Relaxed structures: MgPb3S4

In MgPb3S4, one Mg atom in 6 was replaced by Ga, Ag or Sb. All runs used one cell of 48 atoms, in which the atoms and the lattice relaxed.

MgPb3S4 (C2/m), relaxed in mBEEF (VASP):
{"group": "C2/m", "cell": {"a": 7.048, "b": 4.071, "c": 27.241, "beta": 94.95}, "sites": [["Mg", "4i", 0.1844, 0.5, 0.0525], ["Pb", "4i", 0.0572, 0, 0.1704], ["Pb", "4i", 0.0654, 0.5, 0.6977], ["Pb", "4i", 0.1884, 0, 0.5659], ["S", "2a", 0, 0, 0], ["S", "2d", 0, 0.5, 0.5], ["S", "4i", 0.1229, 0, 0.3682], ["S", "4i", 0.1322, 0.5, 0.8976], ["S", "4i", 0.2457, 0.5, 0.2363]]}

MgPb3S4 (C2/m), relaxed in TM (VASP):
{"group": "C2/m", "cell": {"a": 6.978, "b": 4.033, "c": 27.255, "beta": 94.93}, "sites": [["Mg", "4i", 0.1844, 0.5, 0.0521], ["Pb", "4i", 0.0571, 0, 0.1695], ["Pb", "4i", 0.0655, 0.5, 0.6983], ["Pb", "4i", 0.1885, 0, 0.5661], ["S", "2a", 0, 0, 0], ["S", "2d", 0, 0.5, 0.5], ["S", "4i", 0.123, 0, 0.3678], ["S", "4i", 0.1323, 0.5, 0.8987], ["S", "4i", 0.2458, 0.5, 0.2355]]}

Ga substituting for Mg in MgPb3S4 (C2/m), 1 in 6, relaxed in PBEsol (our DFT code):
48
Lattice="-6.0541 -3.4954 -0.0014 6.0565 -3.4994 0.0007 2.0228 1.1679 26.7685" pbc="T T T"
Mg 0.001 -2.33 1.369
Mg 4.039 -2.333 1.37
Ga -4.026 -2.324 1.484
S 0.007 -4.668 2.751
S -2.026 -1.169 2.757
S 2.017 -1.159 2.752
Pb -2.004 -3.505 4.566
Pb 2.019 -3.483 4.566
Pb -0.008 -0.004 4.559
S -4.035 -2.33 6.299
S -0.001 -2.329 6.338
S 4.039 -2.336 6.339
Pb 0.01 -4.665 8.089
Pb -2.023 -1.168 8.091
Pb 2.021 -1.158 8.09
S -2.009 -3.502 9.854
S 2.019 -3.488 9.855
S -0.004 -0.002 9.854
Pb -4.033 -2.329 11.618
Pb 0.003 -2.33 11.62
Pb 4.04 -2.332 11.621
S 0.007 -4.664 13.38
S -2.019 -1.166 13.386
S 2.021 -1.161 13.381
Pb -2.013 -3.496 15.148
Pb 2.022 -3.495 15.149
Pb 0.003 0.002 15.149
S -4.03 -2.327 16.906
S 0.001 -2.328 16.911
S 4.04 -2.334 16.911
Pb 0.005 -4.661 18.677
Pb -2.013 -1.162 18.68
Pb 2.022 -1.164 18.678
S -2.014 -3.499 20.438
S 2.019 -3.494 20.439
S 0.008 0.004 20.439
Pb -4.038 -2.331 22.207
Pb 0.011 -2.333 22.208
Pb 4.042 -2.323 22.209
S 0.005 -4.66 23.999
S -2.013 -1.162 24.047
S 2.024 -1.165 23.999
Mg -2.017 -3.47 25.371
Mg 2.043 -3.511 25.372
Mg -0.014 -0.008 25.369
S 0.068 -2.366 26.761
S 4.041 -2.258 26.761
S 1.956 1.129 26.754

Ga substituting for Mg in MgPb3S4 (C2/m), 1 in 6, relaxed in r2SCAN (our DFT code):
48
Lattice="-6.1203 -3.5336 -0.0008 6.1213 -3.5352 0.0004 2.0427 1.1794 27.1403" pbc="T T T"
Mg 0 -2.356 1.326
Mg 4.081 -2.357 1.327
Ga -4.075 -2.353 1.659
S 0.053 -4.743 2.768
S -2.091 -1.207 2.772
S 2.04 -1.118 2.768
Pb -2.024 -3.544 4.662
Pb 2.04 -3.516 4.663
Pb -0.014 -0.008 4.658
S -4.078 -2.354 6.322
S 0 -2.354 6.431
S 4.082 -2.359 6.431
Pb 0.002 -4.712 8.237
Pb -2.039 -1.177 8.238
Pb 2.042 -1.177 8.237
S -2.022 -3.545 9.972
S 2.04 -3.514 9.973
S -0.013 -0.007 9.973
Pb -4.079 -2.355 11.819
Pb 0.002 -2.355 11.809
Pb 4.082 -2.356 11.81
S 0.01 -4.716 13.542
S 2.042 -1.168 13.542
S -2.047 -1.182 13.556
Pb -2.038 -3.534 15.387
Pb 2.042 -3.533 15.387
Pb 0.002 0.001 15.387
S 4.082 -2.367 17.124
S -4.069 -2.349 17.113
S -0.008 -2.35 17.124
Pb 0.002 -4.711 18.962
Pb -2.037 -1.176 18.96
Pb 2.042 -1.178 18.962
S -2.037 -3.553 20.695
S 2.025 -3.522 20.695
S 0.018 0.01 20.695
Pb -4.094 -2.364 22.534
Pb 0.018 -2.364 22.534
Pb 4.083 -2.337 22.534
S 0.003 -4.711 24.265
S 2.043 -1.177 24.265
S -2.038 -1.177 24.422
Mg 2.088 -3.562 25.756
Mg -2.04 -3.48 25.755
Mg -0.044 -0.025 25.754
S 0.155 -2.444 27.087
S 4.082 -2.179 27.088
S 1.887 1.09 27.084

Ag substituting for Mg in MgPb3S4 (C2/m), 1 in 6, relaxed in PBEsol (our DFT code):
48
Lattice="-6.061 -3.4993 0.002 6.0542 -3.4875 -0.001 2.0136 1.1626 26.7064" pbc="T T T"
Ag -4.039 -2.332 1.436
Mg -0.002 -2.328 1.37
Mg 4.037 -2.325 1.369
S -0.069 -4.616 2.783
S 2.022 -1.239 2.782
S -1.944 -1.122 2.787
Pb -2.035 -3.488 4.489
Pb 2.016 -3.506 4.488
Pb 0.015 0.009 4.492
S 0 -2.328 6.284
S 4.038 -2.323 6.283
S -4.035 -2.33 6.364
Pb -0.008 -4.656 8.044
Pb -2.018 -1.165 8.045
Pb 2.018 -1.166 8.043
S -2.027 -3.491 9.835
S 2.017 -3.497 9.834
S 0.005 0.003 9.835
Pb -4.043 -2.334 11.582
Pb -0.004 -2.33 11.582
Pb 4.034 -2.326 11.581
S -0.008 -4.659 13.353
S -2.022 -1.167 13.354
S 2.016 -1.165 13.352
Pb -2.027 -3.498 15.114
Pb 2.011 -3.494 15.113
Pb -0.004 -0.002 15.113
S -4.045 -2.335 16.873
S -0.01 -2.331 16.872
S 4.03 -2.33 16.871
Pb -0.01 -4.661 18.646
Pb -2.026 -1.17 18.645
Pb 2.013 -1.166 18.645
S -2.031 -3.506 20.397
S 2.002 -3.493 20.396
S -0.004 -0.003 20.395
Pb -4.059 -2.343 22.186
Pb -0.001 -2.339 22.183
Pb 4.028 -2.318 22.182
S -0.017 -4.664 23.939
S 2.006 -1.171 23.938
S -2.031 -1.173 23.998
Mg -2.03 -3.46 25.368
Mg 2.043 -3.516 25.367
Mg -0.046 -0.026 25.367
S 0.075 -2.383 26.691
S 4.028 -2.231 26.69
S 1.923 1.11 26.686

Ag substituting for Mg in MgPb3S4 (C2/m), 1 in 6, relaxed in r2SCAN (our DFT code):
48
Lattice="-6.1165 -3.5314 0 6.1155 -3.5296 0 2.0389 1.1772 27.0403" pbc="T T T"
Mg 0 -2.354 1.367
Mg 4.077 -2.353 1.367
Ag -4.078 -2.354 1.452
S -0.103 -4.647 2.836
S 2.04 -1.295 2.836
S -1.934 -1.117 2.837
Pb -2.053 -3.523 4.537
Pb 2.038 -3.546 4.537
Pb 0.015 0.009 4.539
S 0 -2.353 6.382
S 4.078 -2.353 6.382
S -4.075 -2.353 6.511
Pb -0.001 -4.705 8.139
Pb -2.035 -1.175 8.138
Pb 2.04 -1.178 8.139
S -2.049 -3.525 9.986
S 2.039 -3.542 9.986
S 0.013 0.007 9.986
Pb -4.077 -2.354 11.719
Pb 0.001 -2.353 11.723
Pb 4.078 -2.352 11.723
S -0.004 -4.705 13.532
S -2.035 -1.175 13.539
S 2.039 -1.18 13.532
Pb -2.039 -3.531 15.297
Pb 2.038 -3.53 15.297
Pb 0.001 0 15.297
S -4.072 -2.351 17.084
S -0.007 -2.351 17.079
S 4.077 -2.36 17.079
Pb -0.001 -4.708 18.875
Pb -2.04 -1.178 18.869
Pb 2.038 -1.177 18.875
S -2.041 -3.547 20.636
S 2.024 -3.524 20.636
S 0.012 0.007 20.636
Pb -4.092 -2.362 22.454
Pb 0.011 -2.361 22.453
Pb 4.076 -2.339 22.453
S -0.003 -4.709 24.201
S 2.036 -1.178 24.201
S -2.04 -1.178 24.321
Mg 2.076 -3.552 25.683
Mg -2.039 -3.488 25.683
Mg -0.039 -0.023 25.683
S 0.119 -2.424 27.003
S 4.076 -2.214 27.003
S 1.918 1.107 27.002

Ag substituting for Mg in MgPb3S4 (C2/m), 1 in 6, relaxed in HSE06 (our DFT code):
48
Lattice="-6.0687 -3.5038 -0.0043 6.0966 -3.552 0.0022 2.0373 1.1763 27.0887" pbc="T T T"
Mg 0.005 -2.354 1.357
Mg 4.06 -2.371 1.359
Ag -4.057 -2.342 1.434
S -0.108 -4.662 2.842
S 2.005 -1.315 2.844
S -1.948 -1.125 2.835
Pb -2.029 -3.519 4.539
Pb 2.034 -3.55 4.541
Pb 0 0 4.532
S -0.01 -2.362 6.384
S 4.046 -2.38 6.387
S -4.065 -2.347 6.493
Pb 0.017 -4.705 8.143
Pb -2.028 -1.171 8.141
Pb 2.03 -1.185 8.145
S -2.031 -3.523 9.992
S 2.03 -3.55 9.995
S 0.001 0.001 9.993
Pb 0.012 -2.35 11.738
Pb 4.067 -2.367 11.74
Pb -4.042 -2.334 11.725
S 0.02 -4.7 13.559
S -2.017 -1.164 13.57
S 2.036 -1.184 13.561
Pb -2.004 -3.514 15.324
Pb 2.051 -3.531 15.326
Pb 0.012 0.007 15.325
S 4.082 -2.364 17.13
S -4.022 -2.322 17.13
S 0.022 -2.338 17.128
Pb 0.035 -4.694 18.918
Pb -2.004 -1.157 18.898
Pb 2.049 -1.174 18.92
S -1.982 -3.52 20.692
S 2.058 -3.508 20.694
S 0.044 0.026 20.694
Pb -4.034 -2.329 22.496
Pb 0.047 -2.347 22.499
Pb 4.088 -2.338 22.501
S 0.066 -4.682 24.244
S 2.075 -1.154 24.246
S -1.985 -1.146 24.369
Mg -1.994 -3.463 25.724
Mg 2.1 -3.547 25.726
Mg -0.011 -0.006 25.725
S 0.159 -2.42 27.041
S 4.08 -2.204 27.044
S 1.919 1.108 27.052

Sb substituting for Mg in MgPb3S4 (C2/m), 1 in 6, relaxed in PBEsol (our DFT code):
48
Lattice="-6.0596 -3.4985 0.0244 6.0332 -3.4528 -0.0122 1.9368 1.1182 27.2384" pbc="T T T"
Mg 0 -2.312 1.369
Mg 4.031 -2.297 1.357
Sb -4.031 -2.327 1.485
S -0.009 -4.62 2.79
S -1.999 -1.154 2.787
S 2.027 -1.151 2.778
Pb -2.018 -3.486 4.782
Pb 2.006 -3.457 4.769
Pb -0.006 -0.004 4.77
S -4.038 -2.331 6.414
S -0.008 -2.315 6.436
S 4.025 -2.302 6.424
Pb 1.998 -1.156 8.339
Pb -0.028 -4.643 8.351
Pb -2.035 -1.175 8.352
S -2.044 -3.498 10.042
S 1.982 -3.474 10.029
S -0.023 -0.013 10.03
Pb -4.073 -2.351 11.916
Pb -0.043 -2.337 11.904
Pb 3.988 -2.322 11.891
S -0.061 -4.662 13.642
S -2.067 -1.193 13.647
S 1.965 -1.175 13.629
Pb 1.945 -3.5 15.447
Pb -0.057 -0.033 15.447
Pb -2.085 -3.516 15.459
S -4.106 -2.37 17.241
S -0.081 -2.355 17.233
S 3.953 -2.345 17.221
Pb -0.092 -4.677 19
Pb -2.095 -1.209 19
Pb 1.937 -1.194 18.988
S -2.113 -3.54 20.816
S 1.911 -3.513 20.804
S -0.079 -0.045 20.804
Pb -0.093 -2.367 22.543
Pb 3.937 -2.35 22.531
Pb -4.128 -2.383 22.555
S -0.109 -4.688 24.409
S 1.919 -1.203 24.397
S -2.112 -1.219 24.477
Mg -2.118 -3.532 25.712
Mg 1.916 -3.521 25.7
Mg -0.09 -0.052 25.706
S 0.017 -2.413 27.185
S 3.952 -2.232 27.173
S 1.85 1.068 27.176

Sb substituting for Mg in MgPb3S4 (C2/m), 1 in 6, relaxed in r2SCAN (our DFT code):
48
Lattice="-6.1243 -3.5359 0.0275 6.093 -3.4816 -0.0138 1.9482 1.1248 27.6755" pbc="T T T"
Mg 0 -2.339 1.292
Mg 4.068 -2.312 1.278
Sb -4.066 -2.347 1.565
S 0.049 -4.683 2.797
S -2.069 -1.195 2.793
S 2.062 -1.098 2.783
Pb -2.032 -3.523 4.881
Pb 2.026 -3.48 4.867
Pb -0.007 -0.004 4.872
S -4.076 -2.354 6.451
S -0.004 -2.331 6.526
S 4.072 -2.32 6.512
Pb -0.035 -4.685 8.522
Pb -2.051 -1.184 8.525
Pb 2.018 -1.169 8.508
S -2.059 -3.536 10.187
S 2.001 -3.497 10.173
S -0.027 -0.016 10.172
Pb -0.049 -2.361 12.137
Pb 4.024 -2.343 12.123
Pb -4.119 -2.378 12.158
S 1.98 -1.184 13.839
S -0.067 -4.71 13.853
S -2.097 -1.211 13.87
Pb 1.955 -3.536 15.737
Pb -0.064 -0.037 15.737
Pb -2.115 -3.556 15.751
S -4.154 -2.398 17.52
S -0.102 -2.38 17.512
S 3.981 -2.38 17.498
Pb -0.107 -4.727 19.342
Pb -2.127 -1.228 19.335
Pb 1.946 -1.21 19.328
S -2.151 -3.599 21.148
S 1.9 -3.545 21.134
S -0.08 -0.046 21.129
Pb -4.19 -2.419 22.941
Pb -0.103 -2.399 22.925
Pb 3.964 -2.372 22.912
S -0.131 -4.741 24.744
S 1.922 -1.224 24.73
S -2.151 -1.242 24.92
Mg -2.162 -3.569 26.139
Mg 1.921 -3.569 26.126
Mg -0.107 -0.062 26.142
S 0.095 -2.484 27.581
S 3.99 -2.157 27.567
S 1.774 1.024 27.571

Sb substituting for Mg in MgPb3S4 (C2/m), 1 in 6, relaxed in TM (VASP):
48
Lattice="-6.06 -3.4988 0.0299 6.0263 -3.4403 -0.0149 1.9195 1.1082 27.6253" pbc="T T T"
Mg 4.029 -2.287 1.335
Mg 0.001 -2.307 1.35
Sb -4.026 -2.324 1.491
S -0.001 -4.612 2.779
S -2.003 -1.156 2.773
S 2.032 -1.135 2.764
Pb -2.017 -3.481 4.818
Pb 2.004 -3.446 4.803
Pb -0.003 -0.002 4.804
S -4.037 -2.331 6.466
S -0.009 -2.309 6.496
S 4.022 -2.293 6.481
Pb 1.994 -1.153 8.439
Pb -0.035 -4.636 8.454
Pb -2.037 -1.176 8.456
S -2.049 -3.498 10.172
S 1.973 -3.466 10.157
S -0.029 -0.017 10.156
Pb -4.079 -2.355 12.087
Pb -0.053 -2.336 12.074
Pb 3.977 -2.318 12.059
S -0.075 -4.66 13.839
S -2.078 -1.2 13.848
S 1.953 -1.176 13.824
Pb -2.098 -3.52 15.696
Pb 1.928 -3.497 15.681
Pb -0.068 -0.039 15.681
S -4.119 -2.378 17.51
S -0.101 -2.358 17.499
S 3.934 -2.348 17.484
Pb -0.114 -4.678 19.299
Pb -2.112 -1.219 19.302
Pb 1.918 -1.2 19.284
S -2.135 -3.553 21.148
S 1.882 -3.513 21.133
S -0.092 -0.053 21.131
Pb -4.146 -2.393 22.92
Pb -0.117 -2.373 22.905
Pb 3.912 -2.355 22.89
S -0.137 -4.693 24.79
S 1.893 -1.213 24.775
S -2.132 -1.231 24.89
Mg -2.142 -3.539 26.103
Mg 1.89 -3.525 26.088
Mg -0.108 -0.063 26.096
S 0.024 -2.43 27.568
S 3.934 -2.205 27.553
S 1.81 1.045 27.555

Sb substituting for Mg in MgPb3S4 (C2/m), 1 in 6, relaxed in HSE06 (our DFT code):
48
Lattice="-6.1523 -3.552 0.0336 6.1 -3.4614 -0.0168 1.9363 1.1179 27.5461" pbc="T T T"
Mg 4.072 -2.279 1.234
Mg 0.01 -2.348 1.25
Sb -4.054 -2.34 1.578
S 0.095 -4.665 2.805
S -2.084 -1.203 2.793
S 2.107 -1.046 2.788
Pb 2.041 -3.464 4.845
Pb -2.032 -3.514 4.862
Pb 0.019 0.011 4.858
S -4.079 -2.355 6.423
S 0.011 -2.315 6.505
S 4.101 -2.294 6.489
Pb -0.044 -4.674 8.485
Pb -2.046 -1.181 8.491
Pb 2.03 -1.163 8.469
S 2.003 -3.485 10.134
S -0.023 -0.013 10.128
S -2.069 -3.536 10.151
Pb -4.142 -2.392 12.105
Pb -0.06 -2.363 12.079
Pb 4.024 -2.332 12.062
S -0.093 -4.713 13.8
S -2.121 -1.224 13.816
S 1.972 -1.185 13.783
Pb -2.151 -3.57 15.674
Pb 1.933 -3.539 15.657
Pb -0.082 -0.047 15.658
S -0.137 -2.392 17.439
S 3.96 -2.384 17.422
S -4.2 -2.425 17.452
Pb -0.153 -4.743 19.248
Pb -2.169 -1.252 19.234
Pb 1.916 -1.223 19.231
S 1.855 -3.557 21.042
S -0.114 -0.066 21.031
S -2.205 -3.629 21.059
Pb -4.259 -2.459 22.83
Pb -0.154 -2.425 22.815
Pb 3.923 -2.382 22.798
S -0.191 -4.759 24.621
S 1.883 -1.247 24.604
S -2.203 -1.272 24.826
Mg -2.263 -3.604 25.998
Mg 1.847 -3.619 25.982
Mg -0.144 -0.083 26.038
S 4.005 -2.12 27.447
S 1.745 1.007 27.445
S 0.114 -2.485 27.464
